Relaxed structures: PdIn

In PdIn, a fraction x of the Pd atoms was replaced by Ni. Every composition used one cell of 8 atoms with 4 of these sites, and the atoms and the lattice relaxed.

NiPd3In4 (Im-3m), relaxed in PBEsol (VASP):
{"group": "Im-3m", "cell": {"a": 6.435}, "sites": [["In", "8c", 0.25, 0.25, 0.25], ["Ni", "2a", 0, 0, 0], ["Pd", "6b", 0, 0, 0.5]]}

NiPd3In4 (Im-3m), relaxed in LDA (Quantum ESPRESSO):
{"group": "Im-3m", "cell": {"a": 6.361}, "sites": [["In", "8c", 0.25, 0.25, 0.25], ["Ni", "2a", 0, 0, 0], ["Pd", "6b", 0, 0, 0.5]]}

NiPdIn2 (P4/mmm), relaxed in r2SCAN (VASP):
{"group": "P4/mmm", "cell": {"a": 4.524, "c": 3.214}, "sites": [["In", "2e", 0, 0.5, 0.5], ["Ni", "1a", 0, 0, 0], ["Pd", "1c", 0.5, 0.5, 0]]}

NiPdIn2 (P4/mmm), relaxed in PBEsol (VASP):
{"group": "P4/mmm", "cell": {"a": 4.496, "c": 3.193}, "sites": [["In", "2e", 0, 0.5, 0.5], ["Ni", "1a", 0, 0, 0], ["Pd", "1c", 0.5, 0.5, 0]]}

NiPdIn2 (P4/mmm), relaxed in LDA (Quantum ESPRESSO):
{"group": "P4/mmm", "cell": {"a": 4.443, "c": 3.154}, "sites": [["In", "2e", 0, 0.5, 0.5], ["Ni", "1a", 0, 0, 0], ["Pd", "1c", 0.5, 0.5, 0]]}

NiPdIn2 (P4/mmm), relaxed in GAM (VASP):
{"group": "P4/mmm", "cell": {"a": 4.61, "c": 3.264}, "sites": [["In", "2e", 0, 0.5, 0.5], ["Ni", "1a", 0, 0, 0], ["Pd", "1c", 0.5, 0.5, 0]]}

Ni3PdIn4 (Im-3m), relaxed in PBEsol (VASP):
{"group": "Im-3m", "cell": {"a": 6.291}, "sites": [["In", "8c", 0.25, 0.25, 0.25], ["Ni", "6b", 0, 0, 0.5], ["Pd", "2a", 0, 0, 0]]}

Ni3PdIn4 (Im-3m), relaxed in LDA (Quantum ESPRESSO):
{"group": "Im-3m", "cell": {"a": 6.213}, "sites": [["In", "8c", 0.25, 0.25, 0.25], ["Ni", "6b", 0, 0, 0.5], ["Pd", "2a", 0, 0, 0]]}

NiIn (Pm-3m), relaxed in r2SCAN (VASP):
{"group": "Pm-3m", "cell": {"a": 3.117}, "sites": [["In", "1b", 0.5, 0.5, 0.5], ["Ni", "1a", 0, 0, 0]]}

NiIn (Pm-3m), relaxed in PBEsol (VASP):
{"group": "Pm-3m", "cell": {"a": 3.101}, "sites": [["In", "1b", 0.5, 0.5, 0.5], ["Ni", "1a", 0, 0, 0]]}

NiIn (Pm-3m), relaxed in LDA (Quantum ESPRESSO):
{"group": "Pm-3m", "cell": {"a": 3.061}, "sites": [["In", "1b", 0.5, 0.5, 0.5], ["Ni", "1a", 0, 0, 0]]}

NiIn (Pm-3m), relaxed in GAM (VASP):
{"group": "Pm-3m", "cell": {"a": 3.173}, "sites": [["In", "1b", 0.5, 0.5, 0.5], ["Ni", "1a", 0, 0, 0]]}
